Computed properties of NbWTi2O8 (Imm2)

The starting structure is that of NbO2 (P4_2/mnm), with 1/2 of the Nb replaced by Ti and 1/4 of the Nb replaced by W in one ordered arrangement.

We optimised the atoms and lattice with plane-wave PBE in VASP, keeping the symmetry. For comparison we relaxed it with the machine-learned potential PET-MAD-S 1.6.

Computing times, on virtual CPUs of a shared server
Method | k-points | One run
PBE (VASP) | 7×7×7 | 3.1 min on 4 CPUs
r2SCAN (VASP) | 7×7×7 | 3.8 min on 6 CPUs
PET-MAD-S 1.6 | n/a | under 1 s on 1 CPU
One run is the wall time to compute the 12-atom cell from scratch, at fixed geometry with those k-points, plus any analysis of its bands, orbitals and charges, which differs between methods.

The density of states is a broadened average over interpolated bands, and can be 20% or more from the value at the Fermi level itself. The k-mesh alone can make changes of about 3% in the density of states, so its trend here is hardly resolved.

data_NbWTi2O8
_symmetry_space_group_name_H-M 'Imm2'
_symmetry_Int_Tables_number 44
_cell_length_a 6.725
_cell_length_b 6.786
_cell_length_c 5.934
_cell_angle_alpha 90
_cell_angle_beta 90
_cell_angle_gamma 90
loop_
_atom_site_label
_atom_site_fract_x
_atom_site_fract_y
_atom_site_fract_z
O1 0.2967 0 0.0021
O2 0 0.1996 0.2442
O3 0.2987 0 0.4981
O4 0 0.2006 0.7544
Ti1 0.5 0 0.2535
Ti2 0 0 0.5047
Nb1 0 0.5 0.2469
W1 0 0 0.9973

Method | Formation energy (eV/atom) | Volume per atom (Å³) | Bulk modulus (GPa) | Density of states within 0.4 eV of E_F (states/eV per atom)
PBE | −2.603 | 11.28 | n/a | 0.60
PET-MAD-S 1.6 | n/a | 11.00 | 229 | n/a

It has no band gap in PBE, and the states at the Fermi level are mainly Ti d and W d.

At 0 K, PET-MAD-S 1.6 finds no imaginary vibration at the zone centre.